Relaxed structures: SnGeO4

Biaxial strain was applied to SnGeO4 in the (001) plane. Positive strain is tensile. Indices refer to the conventional cell of the ordered crystal (P21/c). The atoms and the rest of the lattice relaxed, so that the only stress is the imposed one.

SnGeO4 (P21/c), relaxed in PBEsol:
{"group": "P2_1/c", "cell": {"a": 4.908, "b": 4.911, "c": 4.93, "beta": 93.36}, "sites": [["Ge", "2d", 0.5, 0, 0.5], ["O", "4e", 0.1699, 0.6482, 0.8662], ["O", "4e", 0.3494, 0.1713, 0.8143], ["Sn", "2a", 0, 0, 0]]}

SnGeO4 (P21/c), -1.6% biaxial strain in the (001) plane, relaxed in PBEsol:
{"group": "P2_1/c", "cell": {"a": 4.829, "b": 4.832, "c": 4.993, "beta": 93.57}, "sites": [["Ge", "2d", 0.5, 0, 0.5], ["O", "4e", 0.1676, 0.6476, 0.8656], ["O", "4e", 0.3512, 0.1714, 0.8148], ["Sn", "2a", 0, 0, 0]]}

SnGeO4 (P21/c), -0.8% biaxial strain in the (001) plane, relaxed in PBEsol:
{"group": "P2_1/c", "cell": {"a": 4.869, "b": 4.871, "c": 4.961, "beta": 93.47}, "sites": [["Ge", "2d", 0.5, 0, 0.5], ["O", "4e", 0.1689, 0.648, 0.866], ["O", "4e", 0.3502, 0.1715, 0.8145], ["Sn", "2a", 0, 0, 0]]}

SnGeO4 (P21/c), +0.8% biaxial strain in the (001) plane, relaxed in PBEsol:
{"group": "P2_1/c", "cell": {"a": 4.947, "b": 4.95, "c": 4.9, "beta": 93.25}, "sites": [["Ge", "2d", 0.5, 0, 0.5], ["O", "4e", 0.1709, 0.6482, 0.8664], ["O", "4e", 0.3487, 0.1709, 0.8142], ["Sn", "2a", 0, 0, 0]]}

SnGeO4 (P21/c), +1.6% biaxial strain in the (001) plane, relaxed in PBEsol:
{"group": "P2_1/c", "cell": {"a": 4.986, "b": 4.989, "c": 4.871, "beta": 93.12}, "sites": [["Ge", "2d", 0.5, 0, 0.5], ["O", "4e", 0.1717, 0.648, 0.8666], ["O", "4e", 0.3482, 0.1702, 0.8142], ["Sn", "2a", 0, 0, 0]]}

SnGeO4 (P21/c), +1.6% biaxial strain in the (001) plane, other dimensions held, relaxed in PBEsol:
{"group": "P2_1/c", "cell": {"a": 4.986, "b": 4.989, "c": 4.931, "beta": 93.41}, "sites": [["Ge", "2d", 0.5, 0, 0.5], ["O", "4e", 0.1716, 0.6488, 0.8658], ["O", "4e", 0.348, 0.1716, 0.8129], ["Sn", "2a", 0, 0, 0]]}
